Relaxed structures: UPdSn

Films of UPdSn with (10-10) faces were cut to different thicknesses. Each has the bulk's composition, and bare surfaces. The in-plane lattice was held at the bulk's, and all atoms relaxed.

UPdSn (P63/mmc), spin-polarized, relaxed in PBEsol:
{"group": "P6_3/mmc", "cell": {"a": 4.914, "c": 5.67}, "sites": [["Pd", "2d", "1/3", "2/3", 0.75], ["Sn", "2c", "1/3", "2/3", 0.25], ["U", "2a", 0, 0, 0]]}

UPdSn (P63/mmc), spin-polarized, relaxed in r2SCAN:
{"group": "P6_3/mmc", "cell": {"a": 4.965, "c": 5.873}, "sites": [["Pd", "2d", "1/3", "2/3", 0.75], ["Sn", "2c", "1/3", "2/3", 0.25], ["U", "2a", 0, 0, 0]]}

The (10-10) surface of UPdSn (P63/mmc), 4.3 Å film, spin-polarized, relaxed in PBEsol:
6
Lattice="4.9143 0 0 0 5.6702 0 0 0 15.8374" pbc="T T F"
Sn 0 1.418 6.431
Pd 0 4.253 6.7
U 2.457 0 7.919
U 2.457 2.835 7.919
Pd 0 1.418 9.137
Sn 0 4.253 9.406

The (10-10) surface of UPdSn (P63/mmc), 8.5 Å film, spin-polarized, relaxed in PBEsol:
12
Lattice="4.9143 0 0 0 5.6702 0 0 0 20.0935" pbc="T T F"
Sn 0 1.418 6.472
Pd 0 4.253 6.714
U 2.457 2.84 7.857
U 2.457 5.666 7.857
Pd 0 1.418 9.341
Sn 0 4.253 9.411
Sn 2.457 1.418 10.682
Pd 2.457 4.253 10.753
U 0 0.005 12.237
U 0 2.83 12.237
Pd 2.457 1.418 13.379
Sn 2.457 4.253 13.622

The (10-10) surface of UPdSn (P63/mmc), 8.5 Å film, spin-polarized, relaxed in r2SCAN:
12
Lattice="4.9647 0 0 0 5.8735 0 0 0 20.0935" pbc="T T F"
Sn 0 1.468 6.469
Pd 0 4.405 6.692
U 2.482 0.011 7.811
U 2.482 2.926 7.811
Pd 0 1.468 9.387
Sn 0 4.405 9.4
Sn 2.482 1.468 10.693
Pd 2.482 4.405 10.707
U 0 2.947 12.282
U 0 5.863 12.282
Pd 2.482 1.468 13.402
Sn 2.482 4.405 13.625

The (10-10) surface of UPdSn (P63/mmc), 12.8 Å film, spin-polarized, relaxed in PBEsol:
18
Lattice="4.9143 0 0 0 5.6702 0 0 0 24.3496" pbc="T T F"
Sn 0 1.418 6.455
Pd 0 4.253 6.689
U 2.457 0.007 7.87
U 2.457 2.828 7.87
Pd 0 1.418 9.324
Sn 0 4.253 9.368
Sn 2.457 1.418 10.729
Pd 2.457 4.253 10.741
U 0 0 12.175
U 0 2.835 12.175
Pd 2.457 1.418 13.609
Sn 2.457 4.253 13.621
Sn 0 1.418 14.981
Pd 0 4.253 15.026
U 2.457 2.842 16.479
U 2.457 5.663 16.479
Pd 0 1.418 17.66
Sn 0 4.253 17.895

The (10-10) surface of UPdSn (P63/mmc), 12.8 Å film, spin-polarized, relaxed in r2SCAN:
18
Lattice="4.9647 0 0 0 5.8735 0 0 0 24.3496" pbc="T T F"
Sn 0 1.468 6.416
Pd 0 4.405 6.65
U 2.482 0.008 7.797
U 2.482 2.929 7.797
Pd 0 1.468 9.328
Sn 0 4.405 9.337
Sn 2.482 1.468 10.703
Pd 2.482 4.405 10.724
U 0 0 12.175
U 0 2.937 12.175
Pd 2.482 1.468 13.626
Sn 2.482 4.405 13.646
Sn 0 1.468 15.012
Pd 0 4.405 15.022
U 2.482 2.945 16.552
U 2.482 5.866 16.552
Pd 0 1.468 17.7
Sn 0 4.405 17.934

The (10-10) surface of UPdSn (P63/mmc), 17.0 Å film, spin-polarized, relaxed in PBEsol:
24
Lattice="4.9143 0 0 0 5.6702 0 0 0 28.6057" pbc="T T F"
Sn 0 1.418 6.455
Pd 0 4.253 6.704
U 2.457 0 7.865
U 2.457 2.835 7.865
Pd 0 1.418 9.318
Sn 0 4.253 9.393
Sn 2.457 1.418 10.71
Pd 2.457 4.253 10.742
U 0 0.054 12.194
U 0 2.781 12.194
Pd 2.457 1.418 13.607
Sn 2.457 4.253 13.557
Sn 0 1.418 15.049
Pd 0 4.253 14.999
U 2.457 2.889 16.412
U 2.457 5.616 16.412
Pd 0 1.418 17.864
Sn 0 4.253 17.895
Sn 2.457 1.418 19.213
Pd 2.457 4.253 19.287
U 0 0 20.741
U 0 2.835 20.741
Pd 2.457 1.418 21.902
Sn 2.457 4.253 22.151

The (10-10) surface of UPdSn (P63/mmc), 17.0 Å film, spin-polarized, relaxed in r2SCAN:
24
Lattice="4.9647 0 0 0 5.8735 0 0 0 28.6057" pbc="T T F"
Sn 0 1.468 6.396
Pd 0 4.405 6.638
U 2.482 0.011 7.772
U 2.482 2.926 7.772
Pd 0 1.468 9.315
Sn 0 4.405 9.327
Sn 2.482 1.468 10.676
Pd 2.482 4.405 10.694
U 0 0.015 12.17
U 0 2.922 12.17
Pd 2.482 1.468 13.581
Sn 2.482 4.405 13.567
Sn 0 1.468 15.038
Pd 0 4.405 15.025
U 2.482 2.952 16.436
U 2.482 5.858 16.436
Pd 0 1.468 17.911
Sn 0 4.405 17.93
Sn 2.482 1.468 19.279
Pd 2.482 4.405 19.291
U 0 2.948 20.834
U 0 5.862 20.834
Pd 2.482 1.468 21.968
Sn 2.482 4.405 22.21
